Relaxed structures: MgZn5S6

A uniaxial stress strained MgZn5S6 along [001]. Positive strain is tensile. Indices refer to the conventional cell of the ordered crystal (Cm). On the hexagonal axes of the simpler crystal in which Mg and Zn aren't told apart, [001] is of the type <10-11>. The atoms and the rest of the lattice relaxed, so that the only stress is the imposed one.

MgZn5S6 (Cm), +1% uniaxial strain along [001], relaxed in PBE (VASP):
{"group": "Cm", "cell": {"a": 14.317, "b": 3.867, "c": 9.337, "beta": 105.65}, "sites": [["Mg", "2a", 0.2783, 0.5, 0.556], ["S", "2a", 0.0155, 0.5, 0.1501], ["S", "2a", 0.0705, 0.5, 0.7635], ["S", "2a", 0.1751, 0, 0.4801], ["S", "2a", 0.2371, 0, 0.0973], ["S", "2a", 0.35, 0.5, 0.8263], ["S", "2a", 0.4057, 0.5, 0.4251], ["Zn", "2a", 0.0552, 0, 0.6102], ["Zn", "2a", 0.1115, 0, 0.2196], ["Zn", "2a", 0.2233, 0.5, 0.9461], ["Zn", "2a", 0.3915, 0, 0.2742], ["Zn", "2a", 0.4472, 0, 0.891]]}

MgZn5S6 (Cm), +2% uniaxial strain along [001], relaxed in PBE (VASP):
{"group": "Cm", "cell": {"a": 14.272, "b": 3.859, "c": 9.429, "beta": 105.84}, "sites": [["Mg", "2a", 0.2787, 0.5, 0.5565], ["S", "2a", 0.0151, 0.5, 0.1494], ["S", "2a", 0.0704, 0.5, 0.7635], ["S", "2a", 0.1747, 0, 0.4794], ["S", "2a", 0.237, 0, 0.0973], ["S", "2a", 0.3495, 0.5, 0.8257], ["S", "2a", 0.4056, 0.5, 0.425], ["Zn", "2a", 0.0553, 0, 0.6103], ["Zn", "2a", 0.1118, 0, 0.2201], ["Zn", "2a", 0.2235, 0.5, 0.9464], ["Zn", "2a", 0.3917, 0, 0.2744], ["Zn", "2a", 0.4475, 0, 0.8914]]}

MgZn5S6 (Cm), +3% uniaxial strain along [001], relaxed in PBE (VASP):
{"group": "Cm", "cell": {"a": 14.227, "b": 3.85, "c": 9.522, "beta": 106.05}, "sites": [["Mg", "2a", 0.2791, 0.5, 0.557], ["S", "2a", 0.0147, 0.5, 0.1488], ["S", "2a", 0.0703, 0.5, 0.7634], ["S", "2a", 0.1744, 0, 0.4788], ["S", "2a", 0.2369, 0, 0.0974], ["S", "2a", 0.349, 0.5, 0.8252], ["S", "2a", 0.4055, 0.5, 0.4248], ["Zn", "2a", 0.0556, 0, 0.6103], ["Zn", "2a", 0.112, 0, 0.2206], ["Zn", "2a", 0.2236, 0.5, 0.9468], ["Zn", "2a", 0.3919, 0, 0.2746], ["Zn", "2a", 0.4478, 0, 0.8917]]}

MgZn5S6 (Cm), +3% uniaxial strain along [001], other dimensions held, relaxed in PBE (VASP):
{"group": "Cm", "cell": {"a": 14.394, "b": 3.877, "c": 9.522, "beta": 105.91}, "sites": [["Mg", "2a", 0.2787, 0.5, 0.5562], ["S", "2a", 0.0149, 0.5, 0.1492], ["S", "2a", 0.0705, 0.5, 0.7638], ["S", "2a", 0.1745, 0, 0.4792], ["S", "2a", 0.2371, 0, 0.0977], ["S", "2a", 0.3493, 0.5, 0.8254], ["S", "2a", 0.4058, 0.5, 0.4252], ["Zn", "2a", 0.0555, 0, 0.6101], ["Zn", "2a", 0.1117, 0, 0.2202], ["Zn", "2a", 0.2236, 0.5, 0.9465], ["Zn", "2a", 0.3918, 0, 0.2744], ["Zn", "2a", 0.4475, 0, 0.8914]]}
